Crystal record: InSb2Al2P5 (C2221)

This crystal was built from InGa2Al2P5 (I-4m2; itself made from GaP by substitution) by rearranging the Al and In atoms into a pattern of space group C2221, then replacing Ga by Sb.

Method
The geometry is from r2SCAN (VASP, 520 eV cutoff) under symmetry constraints. Values from PBEsol (VASP) and the machine-learned potential SevenNet-0 follow a separate relaxation.

Computing times, on virtual CPUs of a shared Intel Xeon server
Method | k-points | One run
r2SCAN (VASP) | 6×6×6 | 4.2 min on 16 CPUs
PBEsol (VASP) | 6×6×6 | 4.5 min on 8 CPUs
HSE06 (VASP) | 3×3×3 | 17 min on 16 CPUs
SevenNet-0 | n/a | under 1 s on 1 CPU
One run is the wall time to compute the 20-atom cell from scratch, at fixed geometry with those k-points, plus any analysis of its bands, orbitals and charges, which differs between methods.

A machine-learned potential finds that this structure, once disturbed, distorts and gains at least 117 meV per atom. The formation energy's elemental references include orthorhombic P. The density of states is a broadened average over interpolated bands, and can be 20% or more from the value at the Fermi level itself.

Properties
Formation energy (eV/atom): r2SCAN gives −0.050, PBEsol gives 0.026, SevenNet-0 gives −0.204
Volume per atom (Å³): r2SCAN gives 25.27, PBEsol gives 24.89, SevenNet-0 gives 24.76
Density of states within 0.4 eV of E_F (states/eV per atom): r2SCAN gives 0.36, PBEsol gives 0.39

It has no band gap in r2SCAN.

Stability
At 0 K, SevenNet-0 finds a vibration that is very soft or unstable.

Structure
The crystal is orthorhombic (C2221). Its primitive cell in POSCAR format:
InSb2Al2P5
1.0
4.0394 4.0394 0
4.0678 -4.0678 0
-2.0197 -2.0197 -15.3799
Al In P Sb
4 2 10 4
Direct
0.7958 0.5 0.5915
0.7042 0 0.4085
0.5003 0 0.0007
0.9997 0.5 0.9993
0.2957 0 0.5914
0.2043 0.5 0.4086
0.2072 0.2456 0.9184
0.7113 0.7544 0.9184
0.7887 0.2544 0.0816
0.2928 0.7456 0.0816
0.4174 0.2317 0.3176
0.9002 0.7683 0.3176
0.9731 0.25 0.5
0.5269 0.75 0.5
0.5998 0.2683 0.6824
0.0826 0.7317 0.6824
0.8998 0 0.7996
0.3991 0.5 0.7982
0.6002 0.5 0.2004
0.1009 0 0.2018